HfSnPtS6 (P-31m)

HfSnPtS6 was modelled from HfSnPtS6 (P312; itself made from SnS2 by substitution) by rearranging the Sn and Hf atoms into a pattern of space group P-31m.

The geometry is from r2SCAN+rVV10 (VASP, 450 eV cutoff) under symmetry constraints. Single-point runs followed with the hybrid HSE06 (VASP).

Computing times, on virtual CPUs of a shared Intel Xeon server
Method | k-points | One run
r2SCAN+rVV10 (VASP) | 4×4×2 | not given
rSCAN (VASP) | 4×4×2 | not given
TASK (GPAW) | 4×4×2 | 8.4 min on 4 CPUs
revPBE0 (VASP) | 2×2×1 | not given
HSE06 (VASP) | 2×2×1 | not given
One run is the wall time to compute the 18-atom cell from scratch, at fixed geometry with those k-points, plus any analysis of its bands, orbitals and charges, which differs between methods.

Spin-orbit coupling is left out of the properties listed below, though the crystal holds Pt. The formation energy's elemental references include the S8 molecule.

The crystal is trigonal (P-31m). Its primitive cell in POSCAR format:
HfSnPtS6
1.0
6.1975 0 0
-3.0987 5.3672 0
0 0 11.8514
S Sn Hf Pt
12 2 2 2
Direct
0.977 0.3312 0.1185
0.9847 0.3312 0.6195
0.3465 0.3312 0.3805
0.3542 0.3312 0.8815
0.6656 0.6426 0.1185
0.6656 0.6503 0.6195
0.9847 0.6503 0.3805
0.977 0.6426 0.8815
0.3542 0.0198 0.1185
0.3465 0.0121 0.6195
0.6656 0.0121 0.3805
0.6656 0.0198 0.8815
0.3323 0.6645 0
0.9989 0.9979 0
0.3323 0.6645 0.5
0.9989 0.9979 0.5
0.6656 0.3312 0
0.6656 0.3312 0.5

Property | Method and value
Band gap (eV) | r2SCAN+rVV10 gives 1.66, HSE06 gives 2.27
Formation energy (eV/atom) | r2SCAN+rVV10 gives −0.966
Volume per atom (Å³) | r2SCAN+rVV10 gives 21.90

In r2SCAN+rVV10 the gap is indirect; the valence edge is mainly S p; the conduction edge is mainly Pt d, S p and Hf d. revPBE0 typically makes a semiconductor's gap 0.6 eV too wide. The hybrid revPBE0 in the program VASP disagrees on the band gap, giving 2.98 eV.